Relaxed structures: GeO2

In GeO2, every Ge atom was replaced by Si or Sn. Each began in the structure of GeO2, and the atoms and the lattice relaxed within its symmetry.

GeO2 (P42/mnm), relaxed in RPBE (GPAW):
{"group": "P4_2/mnm", "cell": {"a": 4.532, "c": 2.919}, "sites": [["Ge", "2a", 0, 0, 0], ["O", "4f", 0.1925, 0.8075, 0.5]]}

GeO2 (P42/mnm), relaxed in r2SCAN (VASP):
{"group": "P4_2/mnm", "cell": {"a": 4.422, "c": 2.888}, "sites": [["Ge", "2a", 0, 0, 0], ["O", "4f", 0.1943, 0.8057, 0.5]]}

SiO2 (P42/mnm), relaxed in PBE (Quantum ESPRESSO):
{"group": "P4_2/mnm", "cell": {"a": 4.227, "c": 2.689}, "sites": [["O", "4f", 0.1932, 0.8068, 0.5], ["Si", "2a", 0, 0, 0]]}

SnO2 (P42/mnm), relaxed in RPBE (GPAW):
{"group": "P4_2/mnm", "cell": {"a": 4.863, "c": 3.243}, "sites": [["O", "4f", 0.1932, 0.8068, 0.5], ["Sn", "2a", 0, 0, 0]]}

SiO2 (P42/mnm), held on the lattice of GeO2, relaxed in PBE (Quantum ESPRESSO):
{"group": "P4_2/mnm", "cell": {"a": 4.48, "c": 2.905}, "sites": [["O", "4f", 0.1862, 0.8138, 0.5], ["Si", "2a", 0, 0, 0]]}
